Relaxed structures: Pb2CdSn2S5

Biaxial strain was applied to Pb2CdSn2S5 in the (0001) plane. Positive strain is tensile. Indices refer to the conventional cell of the ordered crystal (R-3m). The atoms and the rest of the lattice relaxed, so that the only stress is the imposed one.

Pb2CdSn2S5 (R-3m), relaxed in HSE06 (VASP):
{"group": "R-3m", "cell": {"a": 4.109, "c": 50.114}, "sites": [["Cd", "3a", 0, 0, 0], ["Pb", "6c", 0, 0, 0.2019], ["S", "3b", 0, 0, 0.5], ["S", "6c", 0, 0, 0.0961], ["S", "6c", 0, 0, 0.304], ["Sn", "6c", 0, 0, 0.3961]]}

Pb2CdSn2S5 (R-3m), relaxed in PBEsol (Quantum ESPRESSO):
{"group": "R-3m", "cell": {"a": 4.068, "c": 49.369}, "sites": [["Cd", "3a", 0, 0, 0], ["Pb", "6c", 0, 0, 0.202], ["S", "3b", 0, 0, 0.5], ["S", "6c", 0, 0, 0.0958], ["S", "6c", 0, 0, 0.3043], ["Sn", "6c", 0, 0, 0.396]]}

Pb2CdSn2S5 (R-3m), -0.5% biaxial strain in the (0001) plane, relaxed in HSE06 (VASP):
{"group": "R-3m", "cell": {"a": 4.089, "c": 50.368}, "sites": [["Cd", "3a", 0, 0, 0], ["Pb", "6c", 0, 0, 0.2019], ["S", "3b", 0, 0, 0.5], ["S", "6c", 0, 0, 0.0961], ["S", "6c", 0, 0, 0.304], ["Sn", "6c", 0, 0, 0.3961]]}

Pb2CdSn2S5 (R-3m), -0.5% biaxial strain in the (0001) plane, relaxed in PBEsol (Quantum ESPRESSO):
{"group": "R-3m", "cell": {"a": 4.048, "c": 49.65}, "sites": [["Cd", "3a", 0, 0, 0], ["Pb", "6c", 0, 0, 0.202], ["S", "3b", 0, 0, 0.5], ["S", "6c", 0, 0, 0.0958], ["S", "6c", 0, 0, 0.3042], ["Sn", "6c", 0, 0, 0.396]]}

Pb2CdSn2S5 (R-3m), -0.5% biaxial strain in the (0001) plane, relaxed in r2SCAN (VASP):
{"group": "R-3m", "cell": {"a": 4.094, "c": 50.426}, "sites": [["Cd", "3a", 0, 0, 0], ["Pb", "6c", 0, 0, 0.202], ["S", "3b", 0, 0, 0.5], ["S", "6c", 0, 0, 0.0959], ["S", "6c", 0, 0, 0.3041], ["Sn", "6c", 0, 0, 0.3961]]}

Pb2CdSn2S5 (R-3m), +0.5% biaxial strain in the (0001) plane, relaxed in HSE06 (VASP):
{"group": "R-3m", "cell": {"a": 4.13, "c": 49.862}, "sites": [["Cd", "3a", 0, 0, 0], ["Pb", "6c", 0, 0, 0.202], ["S", "3b", 0, 0, 0.5], ["S", "6c", 0, 0, 0.0961], ["S", "6c", 0, 0, 0.3041], ["Sn", "6c", 0, 0, 0.3961]]}

Pb2CdSn2S5 (R-3m), +0.5% biaxial strain in the (0001) plane, relaxed in PBEsol (Quantum ESPRESSO):
{"group": "R-3m", "cell": {"a": 4.089, "c": 49.091}, "sites": [["Cd", "3a", 0, 0, 0], ["Pb", "6c", 0, 0, 0.202], ["S", "3b", 0, 0, 0.5], ["S", "6c", 0, 0, 0.0958], ["S", "6c", 0, 0, 0.3043], ["Sn", "6c", 0, 0, 0.396]]}

Pb2CdSn2S5 (R-3m), +0.5% biaxial strain in the (0001) plane, relaxed in r2SCAN (VASP):
{"group": "R-3m", "cell": {"a": 4.135, "c": 49.901}, "sites": [["Cd", "3a", 0, 0, 0], ["Pb", "6c", 0, 0, 0.202], ["S", "3b", 0, 0, 0.5], ["S", "6c", 0, 0, 0.0958], ["S", "6c", 0, 0, 0.3041], ["Sn", "6c", 0, 0, 0.396]]}

Pb2CdSn2S5 (R-3m), +1% biaxial strain in the (0001) plane, relaxed in HSE06 (VASP):
{"group": "R-3m", "cell": {"a": 4.15, "c": 49.617}, "sites": [["Cd", "3a", 0, 0, 0], ["Pb", "6c", 0, 0, 0.202], ["S", "3b", 0, 0, 0.5], ["S", "6c", 0, 0, 0.096], ["S", "6c", 0, 0, 0.3041], ["Sn", "6c", 0, 0, 0.3961]]}

Pb2CdSn2S5 (R-3m), +1% biaxial strain in the (0001) plane, relaxed in PBEsol (Quantum ESPRESSO):
{"group": "R-3m", "cell": {"a": 4.109, "c": 48.81}, "sites": [["Cd", "3a", 0, 0, 0], ["Pb", "6c", 0, 0, 0.2021], ["S", "3b", 0, 0, 0.5], ["S", "6c", 0, 0, 0.0957], ["S", "6c", 0, 0, 0.3043], ["Sn", "6c", 0, 0, 0.396]]}

Pb2CdSn2S5 (R-3m), +1% biaxial strain in the (0001) plane, relaxed in r2SCAN (VASP):
{"group": "R-3m", "cell": {"a": 4.156, "c": 49.637}, "sites": [["Cd", "3a", 0, 0, 0], ["Pb", "6c", 0, 0, 0.202], ["S", "3b", 0, 0, 0.5], ["S", "6c", 0, 0, 0.0958], ["S", "6c", 0, 0, 0.3042], ["Sn", "6c", 0, 0, 0.396]]}

Pb2CdSn2S5 (R-3m), +1% biaxial strain in the (0001) plane, other dimensions held, relaxed in HSE06 (VASP):
{"group": "R-3m", "cell": {"a": 4.15, "c": 50.114}, "sites": [["Cd", "3a", 0, 0, 0], ["Pb", "6c", 0, 0, 0.2019], ["S", "3b", 0, 0, 0.5], ["S", "6c", 0, 0, 0.0961], ["S", "6c", 0, 0, 0.3041], ["Sn", "6c", 0, 0, 0.3961]]}

Pb2CdSn2S5 (R-3m), +1% biaxial strain in the (0001) plane, other dimensions held, relaxed in PBEsol (Quantum ESPRESSO):
{"group": "R-3m", "cell": {"a": 4.109, "c": 49.37}, "sites": [["Cd", "3a", 0, 0, 0], ["Pb", "6c", 0, 0, 0.202], ["S", "3b", 0, 0, 0.5], ["S", "6c", 0, 0, 0.0958], ["S", "6c", 0, 0, 0.3043], ["Sn", "6c", 0, 0, 0.3959]]}

Pb2CdSn2S5 (R-3m), +1% biaxial strain in the (0001) plane, other dimensions held, relaxed in r2SCAN (VASP):
{"group": "R-3m", "cell": {"a": 4.156, "c": 50.164}, "sites": [["Cd", "3a", 0, 0, 0], ["Pb", "6c", 0, 0, 0.202], ["S", "3b", 0, 0, 0.5], ["S", "6c", 0, 0, 0.0959], ["S", "6c", 0, 0, 0.3042], ["Sn", "6c", 0, 0, 0.3961]]}
